Al3P2As (P3m1)

The starting structure is that of AlP (F-43m), with 1/3 of the P replaced by As in one ordered arrangement.

We optimised the atoms and lattice with plane-wave PBEsol in VASP, keeping the symmetry. We then ran G0W0@LDA (ABINIT) on the result. For comparison we relaxed it with the machine-learned potential PET-OMAD-S.

Computing times, on virtual CPUs of a shared server
Method | k-points | One run
PBEsol (VASP) | 7×7×3 | not given
mBJ (VASP) | 7×7×3 | not given
HSE06@PBE (GPAW) | 4×4×2 | 65 s on 1 CPU
G0W0@LDA (ABINIT) | 3×3×1 | not given
PET-OMAD-S | n/a | under 1 s on 1 CPU
One run is the wall time to compute the 6-atom cell from scratch, at fixed geometry with those k-points, plus any analysis of its bands, orbitals and charges, which differs between methods.

The G0W0@LDA k-mesh misses a band edge, which was reached by a step of 0.61 eV along the PBEsol bands. The formation energy's elemental references include orthorhombic P.

data_Al3P2As
_symmetry_space_group_name_H-M 'P3m1'
_symmetry_Int_Tables_number 156
_cell_length_a 3.917
_cell_length_b 3.917
_cell_length_c 9.595
_cell_angle_alpha 90
_cell_angle_beta 90
_cell_angle_gamma 120
loop_
_atom_site_label
_atom_site_fract_x
_atom_site_fract_y
_atom_site_fract_z
Al1 0 0 0.9933
Al2 0.6667 0.3333 0.6667
Al3 0.3333 0.6667 0.3401
P1 0.6667 0.3333 0.9138
P2 0.3333 0.6667 0.587
As1 0 0 0.2491

Band gap (eV): PBEsol gives 1.22, G0W0@LDA gives 1.78
Formation energy (eV/atom): PBEsol gives −0.520, PET-OMAD-S gives −0.517
Volume per atom (Å³): PBEsol gives 21.25, PET-OMAD-S gives 21.24
Mean static permittivity: PBEsol gives 10.9
Bulk modulus (GPa): PBEsol gives 82, PET-OMAD-S gives 78
Harmonic-mean electron mass (m_e): PBEsol gives 0.318

In PBEsol the gap is indirect; the valence edge is mainly As p.

At 0 K, PBEsol finds no imaginary vibration at the zone centre.